Relaxed structures: Zr2Ti2CrN5

Films of Zr2Ti2CrN5 with (110) faces were cut to different thicknesses. Each has the bulk's composition, and bare surfaces. The in-plane lattice was held at the bulk's, and all atoms relaxed.

The (110) surface of Zr2Ti2CrN5 (I4mm), 4.4 Å film, spin-polarized, not the ground state, relaxed in r2SCAN:
20
Lattice="11.1057 -0.0003 0 -0.8767 4.3251 0 0 0 15.1867" pbc="T T F"
N 4.221 0.856 6.435
N 1.558 2.567 6.442
Zr 6.53 1.324 6.502
N 8.639 1.751 6.46
Zr 3.708 3.003 6.531
N 6.056 3.479 6.536
Ti 10.646 2.158 6.633
Cr 8.196 3.913 6.556
N 10.215 4.322 6.582
Ti 2.044 0.414 6.663
Ti 1.606 2.577 8.524
Cr 8.634 1.75 8.63
N 10.653 2.159 8.605
Ti 10.208 4.32 8.553
N 1.996 0.405 8.745
Zr 4.146 0.84 8.656
N 6.494 1.316 8.651
Zr 6.092 3.486 8.685
N 8.201 3.914 8.727
N 3.783 3.018 8.751

The (110) surface of Zr2Ti2CrN5 (I4mm), 4.4 Å film, spin-polarized, not the ground state, relaxed in PBEsol:
20
Lattice="11.0078 0.0002 0 -0.8688 4.286 0 0 0 15.1867" pbc="T T F"
N 4.164 0.844 6.438
N 8.573 1.738 6.435
Zr 6.484 1.314 6.499
N 1.559 2.547 6.478
Zr 3.709 2.983 6.542
Ti 10.534 2.135 6.634
N 6.011 3.449 6.554
N 10.109 4.28 6.576
Ti 2.001 0.406 6.658
Cr 8.126 3.878 6.757
Cr 8.561 1.735 8.43
Ti 1.566 2.549 8.528
Zr 4.144 0.84 8.644
N 6.445 1.306 8.633
N 10.543 2.137 8.611
Ti 10.099 4.278 8.553
N 1.993 0.404 8.709
N 3.729 2.987 8.749
Zr 6.05 3.457 8.688
N 8.139 3.881 8.751

The (110) surface of Zr2Ti2CrN5 (I4mm), 6.6 Å film, spin-polarized, not the ground state, relaxed in r2SCAN:
30
Lattice="11.1057 -0.0003 0 -0.8767 4.3251 0 0 0 17.3733" pbc="T T F"
N 4.199 0.851 6.346
N 6.06 3.48 6.357
Zr 6.545 1.327 6.514
N 1.558 2.567 6.498
Zr 3.716 3.005 6.528
Cr 8.213 3.916 6.515
N 10.227 4.324 6.543
N 8.647 1.753 6.558
Ti 1.993 0.404 6.71
Ti 10.656 2.16 6.728
N 2.013 0.408 8.687
Zr 4.207 0.853 8.687
N 6.514 1.32 8.687
Cr 8.59 1.741 8.687
N 10.626 2.154 8.687
Ti 1.676 2.591 8.687
N 3.794 3.02 8.687
Zr 6.074 3.483 8.687
N 8.182 3.91 8.687
Ti 10.137 4.306 8.687
Ti 10.656 2.16 10.645
Ti 1.993 0.404 10.664
N 8.647 1.753 10.815
Zr 3.716 3.005 10.845
N 10.227 4.324 10.831
Zr 6.545 1.327 10.86
N 1.558 2.567 10.876
Cr 8.213 3.916 10.859
N 4.199 0.851 11.027
N 6.06 3.48 11.016

The (110) surface of Zr2Ti2CrN5 (I4mm), 6.6 Å film, spin-polarized, not the ground state, relaxed in PBEsol:
30
Lattice="11.0078 0.0002 0 -0.8688 4.286 0 0 0 17.3733" pbc="T T F"
N 4.148 0.841 6.36
N 6.024 3.452 6.366
Zr 6.502 1.318 6.536
N 1.55 2.545 6.51
Zr 3.706 2.982 6.539
N 8.578 1.739 6.563
Cr 8.142 3.881 6.61
N 10.116 4.282 6.553
Ti 1.967 0.399 6.717
Ti 10.536 2.136 6.742
N 2.002 0.406 8.687
Zr 4.178 0.847 8.687
N 6.454 1.308 8.687
Cr 8.507 1.724 8.687
N 10.53 2.134 8.687
Ti 1.659 2.567 8.687
N 3.752 2.991 8.687
Zr 6.013 3.45 8.687
N 8.111 3.875 8.687
Ti 10.06 4.27 8.687
Ti 10.536 2.136 10.631
Ti 1.967 0.399 10.656
Zr 6.502 1.318 10.837
N 8.578 1.739 10.81
Zr 3.706 2.982 10.834
Cr 8.142 3.881 10.764
N 10.116 4.282 10.82
N 1.55 2.545 10.863
N 4.148 0.841 11.013
N 6.024 3.452 11.008

The (110) surface of Zr2Ti2CrN5 (I4mm), 8.7 Å film, spin-polarized, not the ground state, relaxed in r2SCAN:
40
Lattice="11.1057 -0.0003 0 -0.8767 4.3251 0 0 0 19.56" pbc="T T F"
N 4.179 0.847 6.372
N 6.035 3.475 6.357
Cr 8.232 3.92 6.433
Zr 6.573 1.332 6.465
N 8.659 1.755 6.528
N 1.567 2.569 6.547
Zr 3.702 3.002 6.482
N 0.006 0.001 6.597
Ti 1.967 0.399 6.736
Ti 10.646 2.158 6.762
N 6.518 1.321 8.571
N 3.797 3.021 8.573
N 2.008 0.407 8.678
Zr 4.212 0.854 8.711
Cr 8.605 1.744 8.673
N 10.629 2.154 8.699
Zr 6.1 3.488 8.692
Ti 1.655 2.587 8.764
N 8.179 3.909 8.772
Ti 10.126 4.304 8.788
Ti 2.093 0.424 10.796
N 8.617 1.747 10.788
Ti 10.564 2.141 10.772
Zr 3.774 3.016 10.849
Zr 6.539 1.325 10.868
N 1.57 2.57 10.882
Cr 8.167 3.907 10.887
N 10.191 4.317 10.861
N 4.236 0.859 10.986
N 6.08 3.484 10.989
Ti 1.528 2.561 12.824
Ti 10.207 4.32 12.798
N 2.005 0.406 13.013
N -0.432 2.164 12.963
N 8.22 3.918 13.032
Zr 4.14 0.839 13.078
Cr 8.671 1.757 13.127
Zr 6.135 3.495 13.095
N 6.473 1.312 13.203
N 3.741 3.01 13.188

The (110) surface of Zr2Ti2CrN5 (I4mm), 8.7 Å film, spin-polarized, not the ground state, relaxed in PBEsol:
40
Lattice="11.0078 0.0002 0 -0.8688 4.286 0 0 0 19.56" pbc="T T F"
N 4.136 0.838 6.38
N 5.994 3.446 6.386
Zr 6.517 1.321 6.502
Zr 3.691 2.979 6.505
N 8.585 1.74 6.559
N 1.554 2.546 6.573
Cr 8.16 3.885 6.592
N 10.122 4.283 6.618
Ti 1.949 0.395 6.756
Ti 10.529 2.134 6.789
N 6.455 1.308 8.598
N 3.762 2.994 8.592
N 1.996 0.405 8.696
Zr 4.18 0.847 8.707
Cr 8.524 1.728 8.68
N 10.534 2.135 8.716
Zr 6.051 3.458 8.706
N 8.115 3.876 8.74
Ti 1.641 2.564 8.774
Ti 10.041 4.266 8.796
Ti 2.075 0.421 10.786
N 8.549 1.733 10.82
Ti 10.475 2.123 10.764
N 10.1 4.278 10.844
Zr 6.485 1.315 10.854
N 1.562 2.548 10.864
Zr 3.746 2.99 10.853
Cr 8.09 3.871 10.88
N 4.197 0.851 10.967
N 6.021 3.451 10.962
Ti 1.514 2.538 12.804
Ti 10.094 4.277 12.771
N 10.557 2.14 12.942
N 1.988 0.403 12.987
Cr 8.595 1.742 12.968
N 8.151 3.883 13.001
Zr 4.125 0.836 13.055
Zr 6.083 3.464 13.058
N 6.429 1.303 13.174
N 3.701 2.981 13.18
